Relaxed structures: InGa4P2N2Sb

Hydrostatic pressure was applied to InGa4P2N2Sb. The atoms and the lattice relaxed at each pressure.

InGa4P2N2Sb (Cm), relaxed in BLYP (SIESTA):
{"group": "Cm", "cell": {"a": 12.894, "b": 3.851, "c": 9.574, "beta": 119.49}, "sites": [["Ga", "2a", 0.1205, 0.5, 0.3925], ["Ga", "2a", 0.2189, 0, 0.7897], ["Ga", "2a", 0.317, 0.5, 0.2625], ["Ga", "2a", 0.4611, 0.5, 0.9626], ["In", "2a", 0.3898, 0, 0.6036], ["N", "2a", 0.2984, 0.5, 0.4592], ["N", "2a", 0.3895, 0, 0.8422], ["P", "2a", 0.0013, 0, 0.2463], ["P", "2a", 0.1094, 0.5, 0.6393], ["Sb", "2a", 0.1943, 0, 0.0521]]}

InGa4P2N2Sb (Cm), at 2.5 GPa, relaxed in r2SCAN (VASP):
{"group": "Cm", "cell": {"a": 12.389, "b": 3.693, "c": 9.171, "beta": 120.15}, "sites": [["Ga", "2a", 0.1213, 0.5, 0.3898], ["Ga", "2a", 0.2183, 0, 0.7907], ["Ga", "2a", 0.3189, 0.5, 0.2651], ["Ga", "2a", 0.4587, 0.5, 0.9601], ["In", "2a", 0.3908, 0, 0.6056], ["N", "2a", 0.3002, 0.5, 0.4631], ["N", "2a", 0.3906, 0, 0.8439], ["P", "2a", 0, 0, 0.2427], ["P", "2a", 0.1077, 0.5, 0.636], ["Sb", "2a", 0.1935, 0, 0.053]]}

InGa4P2N2Sb (Cm), at 2.5 GPa, relaxed in PBEsol (VASP):
{"group": "Cm", "cell": {"a": 12.361, "b": 3.654, "c": 9.158, "beta": 119.92}, "sites": [["Ga", "2a", 0.1223, 0.5, 0.3892], ["Ga", "2a", 0.2179, 0, 0.7904], ["Ga", "2a", 0.3221, 0.5, 0.2692], ["Ga", "2a", 0.4564, 0.5, 0.9579], ["In", "2a", 0.3914, 0, 0.6073], ["N", "2a", 0.3006, 0.5, 0.4638], ["N", "2a", 0.3901, 0, 0.8439], ["P", "2a", 0.0003, 0, 0.2412], ["P", "2a", 0.1065, 0.5, 0.6341], ["Sb", "2a", 0.1924, 0, 0.0528]]}

InGa4P2N2Sb (Cm), at 2.5 GPa, relaxed in BLYP (SIESTA):
{"group": "Cm", "cell": {"a": 12.753, "b": 3.803, "c": 9.463, "beta": 119.59}, "sites": [["Ga", "2a", 0.1206, 0.5, 0.3917], ["Ga", "2a", 0.2185, 0, 0.79], ["Ga", "2a", 0.3176, 0.5, 0.2628], ["Ga", "2a", 0.4603, 0.5, 0.962], ["In", "2a", 0.3904, 0, 0.6044], ["N", "2a", 0.299, 0.5, 0.4603], ["N", "2a", 0.39, 0, 0.8432], ["P", "2a", 0.001, 0, 0.2452], ["P", "2a", 0.1088, 0.5, 0.6383], ["Sb", "2a", 0.1937, 0, 0.0521]]}

InGa4P2N2Sb (Cm), at 5 GPa, relaxed in r2SCAN (VASP):
{"group": "Cm", "cell": {"a": 12.306, "b": 3.664, "c": 9.107, "beta": 120.26}, "sites": [["Ga", "2a", 0.1213, 0.5, 0.3892], ["Ga", "2a", 0.2179, 0, 0.7907], ["Ga", "2a", 0.3196, 0.5, 0.2658], ["Ga", "2a", 0.4582, 0.5, 0.9597], ["In", "2a", 0.3914, 0, 0.6064], ["N", "2a", 0.3006, 0.5, 0.4639], ["N", "2a", 0.3908, 0, 0.8445], ["P", "2a", 0.1072, 0.5, 0.635], ["P", "2a", 0.4998, 0.5, 0.242], ["Sb", "2a", 0.1931, 0, 0.0529]]}

InGa4P2N2Sb (Cm), at 5 GPa, relaxed in PBEsol (VASP):
{"group": "Cm", "cell": {"a": 12.28, "b": 3.623, "c": 9.094, "beta": 120.07}, "sites": [["Ga", "2a", 0.1224, 0.5, 0.3884], ["Ga", "2a", 0.2175, 0, 0.7905], ["Ga", "2a", 0.3229, 0.5, 0.2701], ["Ga", "2a", 0.4559, 0.5, 0.9575], ["In", "2a", 0.3921, 0, 0.6083], ["N", "2a", 0.301, 0.5, 0.4647], ["N", "2a", 0.3902, 0, 0.8445], ["P", "2a", 0, 0, 0.2403], ["P", "2a", 0.1059, 0.5, 0.6329], ["Sb", "2a", 0.192, 0, 0.0528]]}

InGa4P2N2Sb (Cm), at 5 GPa, relaxed in BLYP (SIESTA):
{"group": "Cm", "cell": {"a": 12.634, "b": 3.762, "c": 9.369, "beta": 119.64}, "sites": [["Ga", "2a", 0.1206, 0.5, 0.3909], ["Ga", "2a", 0.218, 0, 0.7902], ["Ga", "2a", 0.3186, 0.5, 0.2635], ["Ga", "2a", 0.4597, 0.5, 0.9614], ["In", "2a", 0.3909, 0, 0.6051], ["N", "2a", 0.2995, 0.5, 0.4613], ["N", "2a", 0.3903, 0, 0.8439], ["P", "2a", 0.0009, 0, 0.2441], ["P", "2a", 0.1082, 0.5, 0.6374], ["Sb", "2a", 0.1934, 0, 0.0523]]}

InGa4P2N2Sb (Cm), at 7.5 GPa, relaxed in r2SCAN (VASP):
{"group": "Cm", "cell": {"a": 12.232, "b": 3.637, "c": 9.049, "beta": 120.36}, "sites": [["Ga", "2a", 0.0423, 0, 0.0409], ["Ga", "2a", 0.1797, 0, 0.7334], ["Ga", "2a", 0.2823, 0.5, 0.209], ["Ga", "2a", 0.3787, 0, 0.6116], ["In", "2a", 0.108, 0.5, 0.3928], ["N", "2a", 0.109, 0.5, 0.1551], ["N", "2a", 0.1991, 0, 0.5354], ["P", "2a", 0.0005, 0, 0.7589], ["P", "2a", 0.3931, 0, 0.3659], ["Sb", "2a", 0.3072, 0.5, 0.9471]]}

InGa4P2N2Sb (Cm), at 7.5 GPa, relaxed in PBEsol (VASP):
{"group": "Cm", "cell": {"a": 12.209, "b": 3.596, "c": 9.038, "beta": 120.25}, "sites": [["Ga", "2a", 0.1226, 0.5, 0.3876], ["Ga", "2a", 0.217, 0, 0.7906], ["Ga", "2a", 0.3237, 0.5, 0.2711], ["Ga", "2a", 0.4554, 0.5, 0.9572], ["In", "2a", 0.3929, 0, 0.6094], ["N", "2a", 0.3014, 0.5, 0.4656], ["N", "2a", 0.3902, 0, 0.8449], ["P", "2a", 0.1054, 0.5, 0.6315], ["P", "2a", 0.4997, 0.5, 0.2394], ["Sb", "2a", 0.1917, 0, 0.0528]]}

InGa4P2N2Sb (Cm), at 7.5 GPa, relaxed in BLYP (SIESTA):
{"group": "Cm", "cell": {"a": 12.53, "b": 3.728, "c": 9.29, "beta": 119.76}, "sites": [["Ga", "2a", 0.0411, 0, 0.0393], ["Ga", "2a", 0.1807, 0, 0.7359], ["Ga", "2a", 0.2823, 0.5, 0.2095], ["Ga", "2a", 0.3793, 0, 0.6098], ["In", "2a", 0.1086, 0.5, 0.3941], ["N", "2a", 0.1093, 0.5, 0.1556], ["N", "2a", 0.2, 0, 0.5378], ["P", "2a", 0.3922, 0, 0.3635], ["P", "2a", 0.4993, 0.5, 0.7568], ["Sb", "2a", 0.3071, 0.5, 0.9477]]}
